Relaxed structures: Co5Pt4

In Co5Pt4, every Pt atom was replaced by Al, Cu, Ru or Pd. Each began in the structure of Co5Pt4, and the atoms and the lattice relaxed within its symmetry.

Co5Pt4 (I4/mmm), spin-polarized, relaxed in PBEsol (VASP):
{"group": "I4/mmm", "cell": {"a": 7.81, "c": 3.729}, "sites": [["Co", "2a", 0, 0, 0], ["Co", "8h", 0.1591, 0.1591, 0.5], ["Pt", "8i", 0, 0.3197, 0]]}

Co5Al4 (I4/mmm), spin-polarized, relaxed in r2SCAN (VASP):
{"group": "I4/mmm", "cell": {"a": 7.667, "c": 3.756}, "sites": [["Al", "8i", 0, 0.3133, 0], ["Co", "2a", 0, 0, 0], ["Co", "8h", 0.1636, 0.1636, 0.5]]}

Co5Cu4 (I4/mmm), spin-polarized, relaxed in PBEsol (VASP):
{"group": "I4/mmm", "cell": {"a": 7.445, "c": 3.513}, "sites": [["Co", "2a", 0, 0, 0], ["Co", "8h", 0.1625, 0.1625, 0.5], ["Cu", "8i", 0, 0.3308, 0]]}

Co5Ru4 (I4/mmm), held on the lattice of Co5Pt4, spin-polarized, relaxed in r2SCAN (VASP):
{"group": "I4/mmm", "cell": {"a": 7.861, "c": 3.797}, "sites": [["Co", "2a", 0, 0, 0], ["Co", "8h", 0.1643, 0.1643, 0.5], ["Ru", "8i", 0, 0.3312, 0]]}

Co5Ru4 (I4/mmm), held on the lattice of Co5Pt4, spin-polarized, relaxed in PBEsol (VASP):
{"group": "I4/mmm", "cell": {"a": 7.81, "c": 3.729}, "sites": [["Co", "2a", 0, 0, 0], ["Co", "8h", 0.1658, 0.1658, 0.5], ["Ru", "8i", 0, 0.3296, 0]]}
